Relaxed structures: MgGa2Se3Te

In MgGa2Se3Te, a fraction x of the Mg atoms was replaced by Zn. Every composition used one cell of 14 atoms with 2 of these sites, and the atoms and the lattice relaxed.

MgGa2Se3Te (C2), relaxed in LDA (SIESTA):
{"group": "C2", "cell": {"a": 8.08, "b": 10.989, "c": 8.222, "beta": 91.08}, "sites": [["Ga", "2a", 0, 0.4951, 0], ["Ga", "2b", 0, 0.0061, 0.5], ["Ga", "4c", 0.247, 0.7535, 0.7489], ["Mg", "2a", 0, 0.0016, 0], ["Mg", "2b", 0, 0.487, 0.5], ["Se", "4c", 0.0069, 0.139, 0.7381], ["Se", "4c", 0.232, 0.8645, 0.4916], ["Se", "4c", 0.2384, 0.3618, 0.9922], ["Te", "4c", 0.0365, 0.6425, 0.2432]]}

MgZnGa4Se6Te2 (C2), relaxed in PBEsol (GPAW):
{"group": "C2", "cell": {"a": 8.003, "b": 11.158, "c": 8.127, "beta": 91.15}, "sites": [["Ga", "2a", 0, 0.0053, 0], ["Ga", "2b", 0, 0.4995, 0.5], ["Ga", "4c", 0.2457, 0.755, 0.2552], ["Mg", "2a", 0, 0.4909, 0], ["Se", "4c", 0.0028, 0.1328, 0.2492], ["Se", "4c", 0.235, 0.8656, 0.995], ["Se", "4c", 0.2462, 0.3708, 0.4886], ["Te", "4c", 0.0403, 0.646, 0.7437], ["Zn", "2b", 0, 0.0006, 0.5]]}

MgZnGa4Se6Te2 (C2), relaxed in r2SCAN (VASP):
{"group": "C2", "cell": {"a": 8.09, "b": 11.18, "c": 8.227, "beta": 90.97}, "sites": [["Ga", "2a", 0, 0.0051, 0], ["Ga", "2b", 0, 0.4984, 0.5], ["Ga", "4c", 0.2484, 0.7556, 0.2541], ["Mg", "2a", 0, 0.4904, 0], ["Se", "4c", 0.0019, 0.1309, 0.7533], ["Se", "4c", 0.2351, 0.8686, 0.0008], ["Se", "4c", 0.2447, 0.3725, 0.4956], ["Te", "4c", 0.031, 0.6431, 0.7432], ["Zn", "2b", 0, 0.0013, 0.5]]}

MgZnGa4Se6Te2 (C2), relaxed in LDA (SIESTA):
{"group": "C2", "cell": {"a": 7.948, "b": 11.115, "c": 8.052, "beta": 91.24}, "sites": [["Ga", "2a", 0, 0.0054, 0], ["Ga", "2b", 0, 0.4992, 0.5], ["Ga", "4c", 0.2449, 0.7547, 0.2558], ["Mg", "2a", 0, 0.491, 0], ["Se", "4c", 0.0057, 0.1349, 0.2486], ["Se", "4c", 0.2347, 0.8647, 0.9928], ["Se", "4c", 0.2452, 0.3694, 0.4847], ["Te", "4c", 0.0436, 0.6465, 0.7439], ["Zn", "2b", 0, 0.0007, 0.5]]}

ZnGa2Se3Te (C2), relaxed in PBEsol (GPAW):
{"group": "C2", "cell": {"a": 7.891, "b": 11.115, "c": 8.041, "beta": 90.2}, "sites": [["Ga", "2a", 0, 0.0036, 0], ["Ga", "2b", 0, 0.4977, 0.5], ["Ga", "4c", 0.2491, 0.2559, 0.7506], ["Se", "4c", 0.0096, 0.1331, 0.2482], ["Se", "4c", 0.2471, 0.8697, 0.9884], ["Se", "4c", 0.2485, 0.3682, 0.4888], ["Te", "4c", 0.0363, 0.6416, 0.7507], ["Zn", "2a", 0, 0.4966, 0], ["Zn", "2b", 0, 0.0016, 0.5]]}

ZnGa2Se3Te (C2), relaxed in r2SCAN (VASP):
{"group": "C2", "cell": {"a": 7.973, "b": 11.172, "c": 8.13, "beta": 90.24}, "sites": [["Ga", "2a", 0, 0.0042, 0], ["Ga", "2b", 0, 0.4966, 0.5], ["Ga", "4c", 0.2485, 0.2563, 0.7515], ["Se", "4c", 0.003, 0.1312, 0.2462], ["Se", "4c", 0.2452, 0.872, 0.9944], ["Se", "4c", 0.2467, 0.37, 0.4959], ["Te", "4c", 0.0295, 0.6393, 0.7493], ["Zn", "2a", 0, 0.4961, 0], ["Zn", "2b", 0, 0.0018, 0.5]]}

ZnGa2Se3Te (C2), relaxed in LDA (SIESTA):
{"group": "C2", "cell": {"a": 7.845, "b": 11.065, "c": 7.98, "beta": 90.21}, "sites": [["Ga", "2a", 0, 0.004, 0], ["Ga", "2b", 0, 0.4973, 0.5], ["Ga", "4c", 0.2499, 0.2559, 0.7502], ["Se", "4c", 0.012, 0.1352, 0.2475], ["Se", "4c", 0.2457, 0.8682, 0.9857], ["Se", "4c", 0.2475, 0.3669, 0.4855], ["Te", "4c", 0.0393, 0.6425, 0.7499], ["Zn", "2a", 0, 0.4958, 0], ["Zn", "2b", 0, 0.002, 0.5]]}
